Crystal record: TiAsF (P3m1)

TiAsF was derived from ZrAsCl (P3m1; itself made from HfS2 by substitution) by replacing Zr by Ti, then replacing Cl by F.

How was it computed?
Structure relaxed by PBE+D3(BJ) in the program VASP.

Computing times, on virtual CPUs of a shared server
Method | k-points | One run
PBE+D3(BJ) (VASP) | 14×14×7 | 44 s on 1 CPU
r2SCAN (VASP) | 14×14×7 | 2.4 min on 1 CPU
One run is the wall time to compute the 3-atom cell from scratch, at fixed geometry with those k-points, plus any analysis of its bands, orbitals and charges, which differs between methods.

The cell's proportions changed by 30% as it relaxed. The density of states is a broadened average over interpolated bands, and can be 20% or more from the value at the Fermi level itself. The Fermi velocity is from interpolated bands, which at times puts it 10 to 20% too low.

Where are the atoms?
{"space_group": "P3m1 (No. 156)", "abc_angstrom": [2.886, 2.886, 6.396], "angles": [90, 90, 120], "sites": [["F", "1c", 0.6667, 0.3333, 0.2442], ["As", "1a", 0, 0, 0.7133], ["Ti", "1b", 0.3333, 0.6667, 0.0424]]}

What does the calculation predict?
Method | Formation energy (eV/atom) | Volume per atom (Å³) | Density of states at E_F (states/eV per atom) | Mean Fermi velocity (10⁵ m/s)
PBE+D3(BJ) | −1.500 | 15.37 | 0.91 | 2.0

It has no band gap in PBE+D3(BJ), and the states at the Fermi level are mainly Ti d.